Relaxed structures: Pt3Cu

Films of Pt3Cu with (10-10) faces were cut to different thicknesses. Each has the bulk's composition, and bare surfaces. Indices refer to the conventional cell of the ordered crystal (R-3m). On the cubic axes of the simpler crystal in which Cu and Pt aren't told apart, (10-10) is of the type {211}. The in-plane lattice was held at the bulk's, and all atoms relaxed.

Pt3Cu (R-3m), relaxed in PBEsol:
{"group": "R-3m", "cell": {"a": 2.722, "c": 26.623}, "sites": [["Cu", "3b", 0, 0, 0.5], ["Pt", "3a", 0, 0, 0], ["Pt", "6c", 0, 0, 0.2452]]}

The (10-10) surface of Pt3Cu (R-3m), 3.9 Å film, relaxed in PBEsol:
20
Lattice="26.6233 0 0 0 2.7223 0 0 0 16.1496" pbc="T T F"
Pt 10.836 1.361 6.541
Pt 8.556 0 6.888
Cu 4.18 1.361 6.945
Pt 2.006 0 6.951
Pt 17.603 1.361 6.99
Pt 24.108 1.361 6.963
Cu 21.967 0 7.196
Pt 15.33 0 7.356
Pt 6.536 1.361 7.896
Pt 0 1.361 8.075
Cu 13.312 1.361 8.075
Pt 20.087 1.361 8.254
Pt 11.293 0 8.794
Cu 4.657 0 8.954
Pt 24.618 0 9.199
Pt 2.515 1.361 9.186
Pt 9.02 1.361 9.159
Cu 22.444 1.361 9.204
Pt 18.067 0 9.262
Pt 15.787 1.361 9.609

The (10-10) surface of Pt3Cu (R-3m), 3.9 Å film, relaxed in r2SCAN:
20
Lattice="26.824 0 0 0 2.7348 0 0 0 16.1496" pbc="T T F"
Pt 10.623 1.367 6.149
Pt 8.384 0 6.643
Cu 4.148 1.367 6.845
Pt 1.997 0 6.931
Pt 24.336 1.367 6.952
Cu 22.219 0 7.26
Pt 17.756 1.367 7.271
Pt 15.494 0 7.787
Pt 6.465 1.367 7.817
Pt 0 1.367 8.075
Cu 13.412 1.367 8.075
Pt 20.359 1.367 8.332
Pt 11.33 0 8.363
Cu 4.605 0 8.89
Pt 9.068 1.367 8.879
Pt 24.827 0 9.219
Pt 2.488 1.367 9.197
Cu 22.676 1.367 9.304
Pt 18.44 0 9.507
Pt 16.201 1.367 10.001

The (10-10) surface of Pt3Cu (R-3m), 4.7 Å film, relaxed in PBEsol:
24
Lattice="26.6233 0 0 0 2.7223 0 0 0 16.9361" pbc="T T F"
Pt 10.489 1.361 6.149
Pt 17.219 1.361 6.668
Pt 14.984 0 6.936
Cu 12.84 1.361 7.039
Pt 8.506 0 7.231
Cu 21.808 0 7.299
Pt 23.901 1.361 7.323
Pt 19.668 1.361 7.396
Pt 2.096 0 7.72
Cu 4.248 1.361 7.809
Pt 26.456 1.361 7.887
Pt 11.115 0 8.462
Pt 6.634 1.361 8.474
Pt 17.916 0 9.049
Cu 13.5 0 9.128
Pt 15.653 1.361 9.216
Pt 24.704 0 9.54
Pt 20.472 0 9.613
Cu 22.564 1.361 9.637
Pt 9.243 1.361 9.705
Cu 4.909 0 9.897
Pt 2.765 1.361 10
Pt 0.53 0 10.268
Pt 7.26 0 10.787

The (10-10) surface of Pt3Cu (R-3m), 4.7 Å film, relaxed in r2SCAN:
24
Lattice="26.824 0 0 0 2.7348 0 0 0 16.9361" pbc="T T F"
Pt 10.57 1.367 6.153
Pt 17.336 1.367 6.654
Pt 15.083 0 6.925
Cu 12.93 1.367 7.052
Pt 8.556 0 7.196
Cu 21.948 0 7.212
Pt 19.802 1.367 7.361
Pt 24.039 1.367 7.371
Pt 2.095 0 7.723
Cu 4.267 1.367 7.803
Pt 26.638 1.367 7.859
Pt 6.682 1.367 8.448
Pt 11.201 0 8.488
Cu 13.616 0 9.133
Pt 18.069 0 9.077
Pt 15.788 1.367 9.213
Pt 20.667 0 9.565
Pt 24.905 0 9.575
Pt 9.327 1.367 9.74
Cu 22.759 1.367 9.724
Cu 4.952 0 9.884
Pt 2.799 1.367 10.011
Pt 0.546 0 10.282
Pt 7.313 0 10.783

The (10-10) surface of Pt3Cu (R-3m), 5.5 Å film, relaxed in PBEsol:
28
Lattice="26.6233 0 0 0 2.7223 0 0 0 17.7226" pbc="T T F"
Pt 17.663 1.361 6.541
Pt 24.009 1.361 6.579
Pt 10.685 1.361 6.731
Cu 3.839 1.361 6.861
Pt 8.483 0 7.331
Pt 15.473 0 7.336
Cu 21.96 0 7.254
Pt 6.241 1.361 7.537
Pt 1.937 0 7.837
Pt 19.952 1.361 7.928
Cu 13.446 1.361 8.039
Pt 26.29 1.361 7.954
Pt 11.432 0 8.848
Cu 4.437 0 8.861
Pt 17.749 0 8.861
Pt 24.066 0 8.875
Cu 22.051 1.361 9.683
Pt 9.208 1.361 9.769
Pt 15.546 1.361 9.794
Pt 6.937 0 9.885
Pt 2.633 1.361 10.186
Pt 0.392 0 10.392
Pt 20.024 0 10.387
Cu 13.538 0 10.469
Cu 5.036 1.361 10.862
Pt 24.812 1.361 10.991
Pt 11.489 1.361 11.143
Pt 17.835 1.361 11.181

The (10-10) surface of Pt3Cu (R-3m), 6.3 Å film, relaxed in PBEsol:
32
Lattice="26.6233 0 0 0 2.7223 0 0 0 18.5091" pbc="T T F"
Pt 17.43 1.361 6.828
Pt 1.824 0 6.852
Pt 15.174 0 7.045
Pt 10.613 1.361 6.987
Pt 8.308 0 7.112
Cu 21.664 0 7.065
Pt 23.778 1.361 7.104
Cu 3.932 1.361 7.223
Cu 13.121 1.361 7.729
Pt 26.34 1.361 7.718
Pt 19.783 1.361 8.015
Pt 6.246 1.361 8.098
Pt 11.45 0 9.134
Pt 17.691 0 9.129
Pt 2.003 1.361 9.194
Cu 22.248 1.361 9.194
Cu 4.376 0 9.315
Pt 24.62 0 9.315
Pt 8.933 1.361 9.38
Pt 15.173 1.361 9.375
Pt 20.377 0 10.411
Pt 6.841 0 10.494
Pt 0.284 0 10.791
Cu 13.502 0 10.78
Cu 22.691 0 11.286
Pt 2.845 0 11.405
Cu 4.96 1.361 11.444
Pt 18.315 1.361 11.397
Pt 16.01 0 11.522
Pt 11.45 1.361 11.464
Pt 9.193 0 11.681
Pt 24.799 1.361 11.657

The (10-10) surface of Pt3Cu (R-3m), 6.3 Å film, relaxed in r2SCAN:
32
Lattice="26.824 0 0 0 2.7348 0 0 0 18.5091" pbc="T T F"
Pt 1.832 0 6.829
Pt 17.549 1.367 6.853
Pt 15.272 0 7.038
Pt 10.661 1.367 7.006
Pt 8.331 0 7.083
Cu 21.819 0 7.061
Pt 23.933 1.367 7.115
Cu 3.935 1.367 7.2
Cu 13.208 1.367 7.694
Pt 26.523 1.367 7.654
Pt 19.939 1.367 8.006
Pt 6.254 1.367 8.069
Pt 11.562 0 9.134
Pt 17.859 0 9.153
Pt 1.957 1.367 9.188
Cu 22.438 1.367 9.214
Cu 4.386 0 9.295
Pt 24.867 0 9.321
Pt 8.965 1.367 9.356
Pt 15.262 1.367 9.375
Pt 20.57 0 10.44
Pt 6.885 0 10.503
Cu 13.616 0 10.815
Pt 0.301 0 10.855
Cu 22.889 0 11.309
Pt 2.891 0 11.394
Cu 5.005 1.367 11.448
Pt 18.493 1.367 11.426
Pt 16.163 0 11.503
Pt 11.552 1.367 11.471
Pt 9.275 0 11.656
Pt 24.992 1.367 11.68
